Crystal record: RbLaHf2O6 (Amm2)

RbLaHf2O6 was built from KLaZr2O6 (Cm; itself made from BaTiO3 by substitution) by replacing K by Rb, then replacing Zr by Hf.

How was it computed?
Structure relaxed by PBE in the program VASP. Also run on that structure: the hybrid HSE06@PBE (GPAW). Relaxed separately: the machine-learned potential SevenNet-0.

Computing times, on virtual CPUs of a shared server
Method | k-points | One run
PBE (VASP) | 6×6×3 | not given
HSE06@PBE (GPAW) | 4×4×2 | 3.8 min on 4 CPUs
SevenNet-0 | n/a | under 1 s on 1 CPU
One run is the wall time to compute the 10-atom cell from scratch, at fixed geometry with those k-points, plus any analysis of its bands, orbitals and charges, which differs between methods.

A machine-learned potential finds that this structure, once disturbed, distorts and gains at least 10 meV per atom.

Where are the atoms?
data_RbLaHf2O6
_symmetry_space_group_name_H-M 'Amm2'
_symmetry_Int_Tables_number 38
_cell_length_a 8.311
_cell_length_b 5.842
_cell_length_c 5.879
_cell_angle_alpha 90
_cell_angle_beta 90
_cell_angle_gamma 90
loop_
_atom_site_label
_atom_site_fract_x
_atom_site_fract_y
_atom_site_fract_z
O1 0.2813 0.2539 0.2625
O2 0 0 0.5071
O3 0.5 0 0.5288
Rb1 0 0 0.0044
Hf1 0.2482 0 0.5017
La1 0.5 0 0.964

What does the calculation predict?
Property | Method and value
Band gap (eV) | PBE gives 3.47, HSE06@PBE gives 5.47
Formation energy (eV/atom) | PBE gives −3.285, SevenNet-0 gives −3.307
Volume per atom (Å³) | PBE gives 14.27, SevenNet-0 gives 14.27
Harmonic-mean electron mass (m_e) | PBE gives 0.744
Harmonic-mean hole mass (m_e) | PBE gives 1.39

In PBE the gap is indirect; the valence edge is mainly O p; the conduction edge is mainly Hf d.

What is known of its stability?
At 0 K, SevenNet-0 finds a vibration that is very soft or unstable.